Relaxed structures: GaP

In GaP, one Ga atom in 27 was replaced by B, Co or Cu. All runs used one cell of 54 atoms, in which the atoms and the lattice relaxed.

GaP (F-43m), relaxed in r2SCAN+rVV10:
{"group": "F-43m", "cell": {"a": 5.437}, "sites": [["Ga", "4a", 0, 0, 0], ["P", "4d", 0.25, 0.25, 0.75]]}

GaP (F-43m), relaxed in PBE0:
{"group": "F-43m", "cell": {"a": 5.462}, "sites": [["Ga", "4a", 0, 0, 0], ["P", "4d", 0.25, 0.25, 0.75]]}

B substituting for Ga in GaP (F-43m), 1 in 27, relaxed in r2SCAN:
{"group": "F-43m", "cell": {"a": 16.258}, "sites": [["B", "4a", 0, 0, 0], ["Ga", "16e", 0.1667, 0.1667, 0.6667], ["Ga", "16e", 0.1669, 0.1669, 0.3331], ["Ga", "24f", 0, 0, 0.3335], ["Ga", "48h", 0.0002, 0.1642, 0.8358], ["P", "4d", 0.25, 0.25, 0.75], ["P", "16e", 0.074, 0.074, 0.074], ["P", "16e", 0.0835, 0.0835, 0.4165], ["P", "24g", 0.0828, 0.25, 0.25], ["P", "48h", 0.0833, 0.0833, 0.7499]]}

B substituting for Ga in GaP (F-43m), 1 in 27, relaxed in PBEsol:
{"group": "F-43m", "cell": {"a": 16.217}, "sites": [["B", "4a", 0, 0, 0], ["Ga", "16e", 0.1667, 0.1667, 0.6667], ["Ga", "16e", 0.167, 0.167, 0.333], ["Ga", "24f", 0, 0, 0.3335], ["Ga", "48h", 0.0001, 0.1641, 0.8359], ["P", "4d", 0.25, 0.25, 0.75], ["P", "16e", 0.0736, 0.0736, 0.0736], ["P", "16e", 0.0835, 0.0835, 0.4165], ["P", "24g", 0.0827, 0.25, 0.25], ["P", "48h", 0.0833, 0.0833, 0.7499]]}

B substituting for Ga in GaP (F-43m), 1 in 27, relaxed in r2SCAN+rVV10:
{"group": "F-43m", "cell": {"a": 16.213}, "sites": [["B", "4a", 0, 0, 0], ["Ga", "16e", 0.1667, 0.1667, 0.6667], ["Ga", "16e", 0.1669, 0.1669, 0.3331], ["Ga", "24f", 0, 0, 0.3335], ["Ga", "48h", 0.0001, 0.1642, 0.8358], ["P", "4d", 0.25, 0.25, 0.75], ["P", "16e", 0.074, 0.074, 0.074], ["P", "16e", 0.0835, 0.0835, 0.4165], ["P", "24g", 0.0828, 0.25, 0.25], ["P", "48h", 0.0833, 0.0833, 0.7499]]}

B substituting for Ga in GaP (F-43m), 1 in 27, relaxed in HSE06:
{"group": "F-43m", "cell": {"a": 16.297}, "sites": [["B", "4a", 0, 0, 0], ["Ga", "16e", 0.1667, 0.1667, 0.6667], ["Ga", "16e", 0.1669, 0.1669, 0.3331], ["Ga", "24f", 0, 0, 0.3335], ["Ga", "48h", 0.0002, 0.1641, 0.8359], ["P", "4d", 0.25, 0.25, 0.75], ["P", "16e", 0.0738, 0.0738, 0.0738], ["P", "16e", 0.0835, 0.0835, 0.4165], ["P", "24g", 0.0828, 0.25, 0.25], ["P", "48h", 0.0833, 0.0833, 0.7499]]}

B substituting for Ga in GaP (F-43m), 1 in 27, relaxed in PBE0:
{"group": "F-43m", "cell": {"a": 16.283}, "sites": [["B", "4a", 0, 0, 0], ["Ga", "16e", 0.1667, 0.1667, 0.6667], ["Ga", "16e", 0.1669, 0.1669, 0.3331], ["Ga", "24f", 0, 0, 0.3335], ["Ga", "48h", 0.0002, 0.1641, 0.8359], ["P", "4d", 0.25, 0.25, 0.75], ["P", "16e", 0.0738, 0.0738, 0.0738], ["P", "16e", 0.0835, 0.0835, 0.4165], ["P", "24g", 0.0828, 0.25, 0.25], ["P", "48h", 0.0833, 0.0833, 0.7499]]}

Co substituting for Ga in GaP (F-43m), 1 in 27, spin-polarized, relaxed in r2SCAN:
{"group": "F-43m", "cell": {"a": 16.321}, "sites": [["Co", "4a", 0, 0, 0], ["Ga", "16e", 0.1667, 0.1667, 0.6667], ["Ga", "16e", 0.1667, 0.1667, 0.3333], ["Ga", "24f", 0, 0, 0.3332], ["Ga", "48h", 0.0004, 0.1657, 0.1657], ["P", "4d", 0.25, 0.25, 0.75], ["P", "16e", 0.0801, 0.0801, 0.0801], ["P", "16e", 0.0833, 0.0833, 0.4167], ["P", "24g", 0.0833, 0.25, 0.25], ["P", "48h", 0.0833, 0.0833, 0.7502]]}

Co substituting for Ga in GaP (F-43m), 1 in 27, spin-polarized, relaxed in PBEsol (doubtful):
{"group": "F-43m", "cell": {"a": 16.258}, "sites": [["Co", "4a", 0, 0, 0], ["Ga", "16e", 0.1667, 0.1667, 0.6667], ["Ga", "16e", 0.1668, 0.1668, 0.3332], ["Ga", "24f", 0, 0, 0.3333], ["Ga", "48h", 0.0005, 0.1651, 0.1651], ["P", "4d", 0.25, 0.25, 0.75], ["P", "16e", 0.0767, 0.0767, 0.0767], ["P", "16e", 0.0834, 0.0834, 0.4166], ["P", "24g", 0.0833, 0.25, 0.25], ["P", "48h", 0.0832, 0.0832, 0.7503]]}

Co substituting for Ga in GaP (F-43m), 1 in 27, spin-polarized, relaxed in r2SCAN+rVV10:
{"group": "F-43m", "cell": {"a": 16.276}, "sites": [["Co", "4a", 0, 0, 0], ["Ga", "16e", 0.1667, 0.1667, 0.6667], ["Ga", "16e", 0.1667, 0.1667, 0.3333], ["Ga", "24f", 0, 0, 0.3332], ["Ga", "48h", 0.0004, 0.1657, 0.1657], ["P", "4d", 0.25, 0.25, 0.75], ["P", "16e", 0.08, 0.08, 0.08], ["P", "16e", 0.0833, 0.0833, 0.4167], ["P", "24g", 0.0833, 0.25, 0.25], ["P", "48h", 0.0833, 0.0833, 0.7502]]}

Cu substituting for Ga in GaP (F-43m), 1 in 27, spin-polarized, relaxed in r2SCAN:
{"group": "F-43m", "cell": {"a": 16.325}, "sites": [["Cu", "4a", 0, 0, 0], ["Ga", "16e", 0.1666, 0.1666, 0.6666], ["Ga", "16e", 0.1668, 0.1668, 0.3332], ["Ga", "24f", 0, 0, 0.3331], ["Ga", "48h", 0.0008, 0.1655, 0.1655], ["P", "4d", 0.25, 0.25, 0.75], ["P", "16e", 0.0808, 0.0808, 0.0808], ["P", "16e", 0.0833, 0.0833, 0.4167], ["P", "24g", 0.0833, 0.25, 0.25], ["P", "48h", 0.0833, 0.0833, 0.7503]]}

Cu substituting for Ga in GaP (F-43m), 1 in 27, spin-polarized, relaxed in PBEsol:
{"group": "F-43m", "cell": {"a": 16.282}, "sites": [["Cu", "4a", 0, 0, 0], ["Ga", "16e", 0.1666, 0.1666, 0.6666], ["Ga", "16e", 0.1668, 0.1668, 0.3332], ["Ga", "24f", 0, 0, 0.3331], ["Ga", "48h", 0.0011, 0.1654, 0.1654], ["P", "4d", 0.25, 0.25, 0.75], ["P", "16e", 0.0801, 0.0801, 0.0801], ["P", "16e", 0.0834, 0.0834, 0.4166], ["P", "24g", 0.0832, 0.25, 0.25], ["P", "48h", 0.0833, 0.0833, 0.7504]]}

Cu substituting for Ga in GaP (F-43m), 1 in 27, spin-polarized, relaxed in r2SCAN+rVV10:
{"group": "F-43m", "cell": {"a": 16.278}, "sites": [["Cu", "4a", 0, 0, 0], ["Ga", "16e", 0.1666, 0.1666, 0.6666], ["Ga", "16e", 0.1668, 0.1668, 0.3332], ["Ga", "24f", 0, 0, 0.3331], ["Ga", "48h", 0.0008, 0.1655, 0.1655], ["P", "4d", 0.25, 0.25, 0.75], ["P", "16e", 0.0807, 0.0807, 0.0807], ["P", "16e", 0.0833, 0.0833, 0.4167], ["P", "24g", 0.0833, 0.25, 0.25], ["P", "48h", 0.0833, 0.0833, 0.7503]]}
